Relaxed structures: BeGeAs2

In BeGeAs2, a fraction x of the Ge atoms was replaced by Si. Every composition used one cell of 8 atoms with 2 of these sites, and the atoms and the lattice relaxed.

BeGeAs2 (I-42d), relaxed in PBE (VASP):
{"group": "I-42d", "cell": {"a": 5.447, "c": 10.962}, "sites": [["As", "8d", 0.2179, 0.75, 0.125], ["Be", "4a", 0, 0, 0], ["Ge", "4b", 0, 0, 0.5]]}

BeSiAs2 (I-42d), relaxed in PBE (VASP):
{"group": "I-42d", "cell": {"a": 5.371, "c": 10.735}, "sites": [["As", "8d", 0.2303, 0.75, 0.125], ["Be", "4a", 0, 0, 0], ["Si", "4b", 0, 0, 0.5]]}

BeSiAs2 (I-42d), relaxed in r2SCAN (GPAW):
{"group": "I-42d", "cell": {"a": 5.343, "c": 10.662}, "sites": [["As", "8d", 0.2331, 0.75, 0.125], ["Be", "4a", 0, 0, 0], ["Si", "4b", 0, 0, 0.5]]}
